Relaxed structures: Zr2Cu2GeSiP2

In Zr2Cu2GeSiP2, one Zr atom in 8 was replaced by Na, Ta or W. All runs used one cell of 32 atoms, in which the atoms and the lattice relaxed.

Zr2Cu2GeSiP2 (P-4m2), relaxed in PBEsol:
{"group": "P-4m2", "cell": {"a": 3.588, "c": 9.331}, "sites": [["Cu", "1a", 0, 0, 0], ["Cu", "1b", 0.5, 0.5, 0], ["Ge", "1c", 0.5, 0.5, 0.5], ["P", "2g", 0, 0.5, 0.8299], ["Si", "1d", 0, 0, 0.5], ["Zr", "2g", 0, 0.5, 0.2668]]}

Zr2Cu2GeSiP2 (P-4m2), relaxed in HSE06:
{"group": "P-4m2", "cell": {"a": 3.604, "c": 9.474}, "sites": [["Cu", "1a", 0, 0, 0], ["Cu", "1b", 0.5, 0.5, 0], ["Ge", "1c", 0.5, 0.5, 0.5], ["P", "2g", 0, 0.5, 0.828], ["Si", "1d", 0, 0, 0.5], ["Zr", "2g", 0, 0.5, 0.2696]]}

Zr2Cu2GeSiP2 (P-4m2), relaxed in HISS:
{"group": "P-4m2", "cell": {"a": 3.593, "c": 9.474}, "sites": [["Cu", "1a", 0, 0, 0], ["Cu", "1b", 0.5, 0.5, 0], ["Ge", "1c", 0.5, 0.5, 0.5], ["P", "2g", 0, 0.5, 0.8283], ["Si", "1d", 0, 0, 0.5], ["Zr", "2g", 0, 0.5, 0.2701]]}

Na substituting for Zr in Zr2Cu2GeSiP2 (P-4m2), 1 in 8, relaxed in r2SCAN:
32
Lattice="0 7.2391 0 -7.2259 0 0 3.613 3.6195 9.5352" pbc="T T T"
Cu -5.408 1.81 0.045
Cu -1.818 1.81 0.045
Cu 0 3.634 0.037
Cu 0 7.224 0.037
P -5.38 3.661 1.562
P -1.845 3.661 1.562
P -5.38 7.198 1.562
P -1.845 7.198 1.562
Zr -3.613 1.81 2.543
Na 0 1.81 2.471
Zr -3.613 5.429 2.524
Zr 0 5.429 2.548
Si -3.613 3.609 4.782
Si 0 3.629 4.798
Ge -5.409 5.429 4.781
Ge -1.817 5.429 4.781
Si -3.613 7.249 4.782
Si 0 7.23 4.798
Ge -1.792 9.049 4.779
Ge 1.792 9.049 4.779
Zr -1.806 3.618 7.003
Zr 1.806 3.618 7.003
Zr -1.806 7.241 7.003
Zr 1.806 7.241 7.003
P 0 5.429 7.942
P -3.613 9.049 7.936
P 0 9.049 7.888
P -3.613 5.429 7.996
Cu 0 7.255 9.502
Cu -1.791 9.049 9.504
Cu 1.791 9.049 9.504
Cu 0 10.843 9.502

Na substituting for Zr in Zr2Cu2GeSiP2 (P-4m2), 1 in 8, relaxed in PBEsol:
32
Lattice="0 7.2076 0 -7.195 0 0 3.5975 3.6038 9.3527" pbc="T T T"
Cu -5.386 1.802 0.036
Cu -1.809 1.802 0.036
Cu 0 3.618 0.029
Cu 0 7.194 0.029
P -5.364 3.638 1.559
P -1.831 3.638 1.559
P -5.364 7.174 1.559
P -1.831 7.174 1.559
Na 0 1.802 2.413
Zr -3.597 1.802 2.474
Zr -3.597 5.406 2.459
Zr 0 5.406 2.479
Si -3.597 3.592 4.689
Si 0 3.614 4.702
Ge -5.385 5.406 4.69
Ge -1.81 5.406 4.69
Si -3.597 7.219 4.689
Si 0 7.197 4.702
Ge -1.782 9.01 4.683
Ge 1.782 9.01 4.683
Zr -1.799 3.603 6.887
Zr 1.799 3.603 6.887
Zr -1.799 7.208 6.887
Zr 1.799 7.208 6.887
P 0 9.01 7.721
P -3.597 5.406 7.818
P 0 5.406 7.768
P -3.597 9.01 7.761
Cu 0 7.222 9.326
Cu -1.785 9.01 9.328
Cu 1.785 9.01 9.328
Cu 0 10.797 9.326

Na substituting for Zr in Zr2Cu2GeSiP2 (P-4m2), 1 in 8, relaxed in HSE06:
32
Lattice="0 7.2308 0 -7.2202 0 0 3.6101 3.6154 9.5285" pbc="T T T"
Cu -5.404 1.808 0.045
Cu -1.816 1.808 0.045
Cu 0 3.63 0.038
Cu 0 7.216 0.038
P -5.372 3.66 1.603
P -1.848 3.66 1.603
P -5.372 7.186 1.603
P -1.848 7.186 1.603
Zr -3.61 1.808 2.544
Na 0 1.808 2.461
Zr -3.61 5.423 2.53
Zr 0 5.423 2.548
Si -3.61 3.604 4.78
Si 0 3.625 4.793
Ge -5.403 5.423 4.778
Ge -1.817 5.423 4.778
Si -3.61 7.242 4.78
Si 0 7.221 4.793
Ge -1.786 9.038 4.77
Ge 1.786 9.038 4.77
Zr -1.804 3.614 6.994
Zr 1.804 3.614 6.994
Zr -1.804 7.232 6.994
Zr 1.804 7.232 6.994
P 0 9.038 7.844
P -3.61 5.423 7.947
P 0 5.423 7.896
P -3.61 9.038 7.889
Cu 0 7.246 9.499
Cu -1.789 9.038 9.5
Cu 1.789 9.038 9.5
Cu 0 10.831 9.499

Na substituting for Zr in Zr2Cu2GeSiP2 (P-4m2), 1 in 8, relaxed in HISS:
32
Lattice="0 7.2068 0 -7.1962 0 0 3.5981 3.6034 9.535" pbc="T T T"
Cu -5.385 1.802 0.048
Cu -1.811 1.802 0.048
Cu 0 3.619 0.04
Cu 0 7.191 0.04
P -5.352 3.651 1.597
P -1.844 3.651 1.597
P -5.352 7.16 1.597
P -1.844 7.16 1.597
Zr -3.598 1.802 2.55
Na 0 1.802 2.464
Zr -3.598 5.405 2.534
Zr 0 5.405 2.553
Si -3.598 3.594 4.783
Si 0 3.612 4.8
Ge -5.384 5.405 4.781
Ge -1.812 5.405 4.781
Si -3.598 7.217 4.783
Si 0 7.198 4.8
Ge -1.781 9.009 4.778
Ge 1.781 9.009 4.778
Zr -1.798 3.602 6.996
Zr 1.798 3.602 6.996
Zr -1.798 7.208 6.996
Zr 1.798 7.208 6.996
P 0 5.405 7.906
P -3.598 9.009 7.899
P 0 9.009 7.851
P -3.598 5.405 7.956
Cu 0 7.224 9.503
Cu -1.782 9.009 9.504
Cu 1.782 9.009 9.504
Cu 0 10.793 9.503

Ta substituting for Zr in Zr2Cu2GeSiP2 (P-4m2), 1 in 8, relaxed in r2SCAN:
32
Lattice="0 7.1771 0 -7.1789 0 0 3.5895 3.5885 9.4907" pbc="T T T"
Cu -3.589 0.012 0.014
Cu 0 0.011 0.001
Cu -5.396 1.794 0.003
Cu -1.783 1.794 0.003
Cu -3.589 3.576 0.014
Cu 0 3.578 0.001
Cu -5.395 5.383 0.014
Cu -1.784 5.383 0.014
P -5.419 3.553 1.625
P -1.76 3.553 1.625
P -5.419 7.212 1.625
P -1.76 7.212 1.625
Zr -3.589 1.794 2.56
Ta 0 1.794 2.623
Zr -3.589 5.383 2.563
Zr 0 5.383 2.556
Ge -5.388 1.794 4.725
Ge -1.791 1.794 4.725
Si -3.589 3.592 4.728
Si 0 3.572 4.715
Ge -1.789 5.383 4.729
Ge 1.789 5.383 4.729
Si -3.589 7.174 4.728
Si 0 7.193 4.715
Zr -1.794 3.589 6.917
Zr 1.794 3.589 6.917
Zr -1.794 7.177 6.917
Zr 1.794 7.177 6.917
P -3.589 5.383 7.868
P 0 5.383 7.885
P -3.589 8.971 7.884
P 0 8.971 7.922

Ta substituting for Zr in Zr2Cu2GeSiP2 (P-4m2), 1 in 8, relaxed in PBEsol:
32
Lattice="0 7.1394 0 -7.141 0 0 3.5705 3.5697 9.3422" pbc="T T T"
Cu -3.571 0.012 0.012
Cu 0 0.01 0.001
Cu -5.367 1.785 0.003
Cu -1.774 1.785 0.003
Cu -3.571 3.558 0.012
Cu 0 3.559 0.001
Cu -5.366 5.355 0.012
Cu -1.775 5.355 0.012
P -5.387 3.538 1.616
P -1.754 3.538 1.616
P -5.387 7.171 1.616
P -1.754 7.171 1.616
Zr -3.571 1.785 2.502
Zr -3.571 5.355 2.502
Zr 0 5.355 2.498
Ta 0 1.785 2.556
Si 0 3.555 4.644
Si 0 7.154 4.644
Ge -5.358 1.785 4.653
Ge -1.783 1.785 4.653
Si -3.571 3.574 4.656
Ge -1.78 5.355 4.657
Ge 1.78 5.355 4.657
Si -3.571 7.135 4.656
Zr -1.784 3.57 6.83
Zr 1.784 3.57 6.83
Zr -1.784 7.139 6.83
Zr 1.784 7.139 6.83
P -3.571 5.355 7.725
P 0 5.355 7.744
P -3.571 8.924 7.743
P 0 8.924 7.777

Ta substituting for Zr in Zr2Cu2GeSiP2 (P-4m2), 1 in 8, relaxed in HSE06:
32
Lattice="0 7.1694 0 -7.1713 0 0 3.5857 3.5847 9.48" pbc="T T T"
Cu -3.586 0.013 0.013
Cu 0 0.011 0
Cu -5.39 1.792 0.001
Cu -1.781 1.792 0.001
Cu -3.586 3.572 0.013
Cu 0 3.573 0
Cu -5.39 5.377 0.012
Cu -1.781 5.377 0.012
P -5.413 3.549 1.658
P -1.758 3.549 1.658
P -5.413 7.205 1.658
P -1.758 7.205 1.658
Zr -3.586 1.792 2.564
Ta 0 1.792 2.627
Zr -3.586 5.377 2.568
Zr 0 5.377 2.56
Ge -5.381 1.792 4.722
Ge -1.791 1.792 4.722
Si -3.586 3.588 4.723
Si 0 3.57 4.713
Ge -1.787 5.377 4.724
Ge 1.787 5.377 4.724
Si -3.586 7.166 4.723
Si 0 7.184 4.713
Zr -1.792 3.585 6.904
Zr 1.792 3.585 6.904
Zr -1.792 7.169 6.904
Zr 1.792 7.169 6.904
P -3.586 5.377 7.822
P 0 5.377 7.838
P -3.586 8.962 7.838
P 0 8.962 7.875

Ta substituting for Zr in Zr2Cu2GeSiP2 (P-4m2), 1 in 8, relaxed in HISS:
32
Lattice="0 7.1463 0 -7.1482 0 0 3.5741 3.5732 9.4724" pbc="T T T"
Cu -3.574 0.014 0.014
Cu 0 0.012 -0.001
Cu -5.374 1.787 0.001
Cu -1.774 1.787 0.001
Cu -3.574 3.559 0.014
Cu 0 3.561 -0.001
Cu -5.373 5.36 0.013
Cu -1.775 5.36 0.013
P -5.397 3.536 1.655
P -1.751 3.536 1.655
P -5.397 7.183 1.655
P -1.751 7.183 1.655
Zr -3.574 1.787 2.564
Ta 0 1.787 2.63
Zr -3.574 5.36 2.57
Zr 0 5.36 2.56
Ge -5.364 1.787 4.717
Ge -1.784 1.787 4.717
Si -3.574 3.576 4.719
Si 0 3.558 4.709
Ge -1.78 5.36 4.72
Ge 1.78 5.36 4.72
Si -3.574 7.144 4.719
Si 0 7.161 4.709
Zr -1.786 3.574 6.895
Zr 1.786 3.574 6.895
Zr -1.786 7.146 6.895
Zr 1.786 7.146 6.895
P -3.574 5.36 7.819
P 0 5.36 7.835
P -3.574 8.933 7.835
P 0 8.933 7.874

W substituting for Zr in Zr2Cu2GeSiP2 (P-4m2), 1 in 8, relaxed in r2SCAN:
32
Lattice="0 7.1571 0 -7.1604 0 0 3.5802 3.5785 9.4988" pbc="T T T"
Cu -3.58 0.02 0.011
Cu 0 0.008 0.007
Cu -5.385 1.789 0.015
Cu -1.776 1.789 0.015
Cu -3.58 3.559 0.011
Cu 0 3.57 0.007
Cu -5.388 5.368 0.01
Cu -1.772 5.368 0.01
P -5.423 3.527 1.637
P -1.737 3.527 1.637
P -5.423 7.209 1.637
P -1.737 7.209 1.637
Zr -3.58 1.789 2.565
Zr -3.58 5.368 2.569
Zr 0 5.368 2.557
W 0 1.789 2.694
Ge -5.37 1.789 4.724
Ge -1.791 1.789 4.724
Si -3.58 3.583 4.722
Si 0 3.554 4.708
Ge -1.779 5.368 4.723
Ge 1.779 5.368 4.723
Si -3.58 7.152 4.722
Si 0 7.181 4.708
Zr -1.79 3.582 6.914
Zr 1.79 3.582 6.914
Zr -1.79 7.154 6.914
Zr 1.79 7.154 6.914
P -3.58 5.368 7.871
P 0 5.368 7.876
P -3.58 8.946 7.868
P 0 8.946 7.94

W substituting for Zr in Zr2Cu2GeSiP2 (P-4m2), 1 in 8, relaxed in PBEsol:
32
Lattice="0 7.1217 0 -7.1237 0 0 3.5619 3.5608 9.3475" pbc="T T T"
Cu -3.562 0.02 0.011
Cu 0 0.01 0.007
Cu -5.357 1.78 0.013
Cu -1.766 1.78 0.013
Cu -3.562 3.541 0.011
Cu 0 3.551 0.007
Cu -5.361 5.341 0.009
Cu -1.762 5.341 0.009
P -5.393 3.511 1.629
P -1.731 3.511 1.629
P -5.393 7.171 1.629
P -1.731 7.171 1.629
Zr -3.562 1.78 2.507
Zr -3.562 5.341 2.503
Zr 0 5.341 2.5
W 0 1.78 2.616
Si 0 3.539 4.636
Si -3.562 3.566 4.648
Si -3.562 7.116 4.648
Si 0 7.143 4.636
Ge -5.341 1.78 4.652
Ge -1.782 1.78 4.652
Ge -1.771 5.341 4.65
Ge 1.771 5.341 4.65
Zr -1.781 3.563 6.824
Zr 1.781 3.563 6.824
Zr -1.781 7.119 6.824
Zr 1.781 7.119 6.824
P -3.562 5.341 7.724
P 0 5.341 7.734
P -3.562 8.902 7.728
P 0 8.902 7.796

W substituting for Zr in Zr2Cu2GeSiP2 (P-4m2), 1 in 8, relaxed in HSE06:
32
Lattice="0 7.1475 0 -7.1521 0 0 3.576 3.5738 9.4896" pbc="T T T"
Cu -3.576 0.021 0.01
Cu 0 0.011 0.007
Cu -5.382 1.787 0.017
Cu -1.77 1.787 0.017
Cu -3.576 3.553 0.01
Cu 0 3.563 0.007
Cu -5.384 5.361 0.008
Cu -1.768 5.361 0.008
P -5.42 3.52 1.672
P -1.732 3.52 1.672
P -5.42 7.202 1.672
P -1.732 7.202 1.672
Zr -3.576 1.787 2.571
Zr -3.576 5.361 2.578
Zr 0 5.361 2.563
W 0 1.787 2.695
Ge -5.363 1.787 4.718
Ge -1.789 1.787 4.718
Si -3.576 3.577 4.717
Si 0 3.551 4.706
Ge -1.775 5.361 4.719
Ge 1.775 5.361 4.719
Si -3.576 7.144 4.717
Si 0 7.171 4.706
Zr -1.788 3.577 6.902
Zr 1.788 3.577 6.902
Zr -1.788 7.145 6.902
Zr 1.788 7.145 6.902
P -3.576 5.361 7.822
P 0 5.361 7.831
P -3.576 8.934 7.819
P 0 8.934 7.893

W substituting for Zr in Zr2Cu2GeSiP2 (P-4m2), 1 in 8, relaxed in HISS:
32
Lattice="0 7.1238 0 -7.1283 0 0 3.5641 3.5619 9.4828" pbc="T T T"
Cu -3.564 0.022 0.012
Cu 0 0.011 0.006
Cu -5.366 1.781 0.019
Cu -1.762 1.781 0.019
Cu -3.564 3.54 0.012
Cu 0 3.551 0.006
Cu -5.368 5.343 0.009
Cu -1.76 5.343 0.009
P -5.404 3.508 1.669
P -1.724 3.508 1.669
P -5.404 7.178 1.669
P -1.724 7.178 1.669
Zr -3.564 1.781 2.571
Zr -3.564 5.343 2.581
Zr 0 5.343 2.563
W 0 1.781 2.7
Ge -5.345 1.781 4.712
Ge -1.783 1.781 4.712
Si 0 3.538 4.701
Si -3.564 3.564 4.713
Ge -1.768 5.343 4.715
Ge 1.768 5.343 4.715
Si -3.564 7.121 4.713
Si 0 7.148 4.701
Zr -1.782 3.565 6.894
Zr 1.782 3.565 6.894
Zr -1.782 7.121 6.894
Zr 1.782 7.121 6.894
P -3.564 5.343 7.819
P 0 5.343 7.83
P -3.564 8.905 7.814
P 0 8.905 7.892
